Computed properties of Ta4AlSi (I422)

The starting structure is a calculated one, made by putting other elements into a structure from the Materials Project or the Crystallography Open Database and relaxing it with the learned potential PET-OMat.

r2SCAN: meta-GGA DFT (our DFT code), gave the structure
HSE06: hybrid DFT (our DFT code), relaxed for itself

Computing times, on virtual CPUs of a shared AMD EPYC server
Method | k-points | One run
r2SCAN (our DFT code) | 9×9×9 | 39 s on 1 CPU
rSCAN (VASP) | 9×9×9 | not given
HSE06 (our DFT code) | 7×7×7 | 35 s on 4 CPUs
One run is the wall time to compute the 6-atom cell from scratch, at fixed geometry with those k-points, plus any analysis of its bands, orbitals and charges, which differs between methods.

The plasma energy is the unscreened one, from the bands' slopes on the Fermi surface, which was sampled on a fine grid of its own, and not on the k-mesh. It is not the plasmon's energy, which is shifted by transitions between bands. Among metals that have been measured, Drude fits to optical data mostly come within 10% of such values for simple and noble metals. They are up to about 40% lower for transition metals and their compounds, and lower still for strongly correlated ones. The mean over directions is a root mean square, and can be far from the value in any one direction: here the values in the basal plane and along c differ by a factor of up to 1.7. Spin-orbit coupling can matter with Ta: in tests on metals with 5d elements, it lowered the plasma energy by 5% typically and 17% at most. The resistivity is only the part that phonons cause in a perfect, ordered crystal, by the Boltzmann equation with harmonic phonons and no thermal expansion. In tests, half of 74 compounds measured 1.1 to 2 times r2SCAN's value, or 1.2 to 2.1 times PBEsol's, in part from their defects. A quarter measured more, carbides often several times as much, and a few about a third less than was computed. Spin-orbit coupling is left out, and can matter with Ta: in tests with Ta, W, Re, Ir and Pt, leaving it out put the resistivity 4 to 36% low. The mean over directions is the inverse of the mean conductivity, and is near a polycrystal's value. HSE06 tends to make a metal's bands too wide and its moments too large, so a GGA is often nearer to measurement.

{"space_group": "I422 (No. 97)", "abc_angstrom": [6.252, 6.252, 5.069], "angles": [90, 90, 90], "sites": [["Al", "2a", 0, 0, 0], ["Si", "2b", 0, 0, 0.5], ["Ta", "8j", 0.3397, 0.1603, 0.25]]}

Property | Method and value
Formation energy (eV/atom) | r2SCAN gives −0.419, HSE06 gives −0.470
Volume per atom (Å³) | r2SCAN gives 16.51, HSE06 gives 16.50
Resistivity from phonons at 300 K (mean over directions), in μΩ cm | r2SCAN gives 43.2
Drude plasma energy (mean over directions), in eV | r2SCAN gives 3.87

It has no band gap in r2SCAN, and the states at the Fermi level are mainly Ta d. It has none in HSE06 either. VdW-DF2 in the program VASP disagrees on the formation energy, giving −0.268 eV/atom.

At 0 K, r2SCAN finds no imaginary vibration in a supercell of 48 atoms.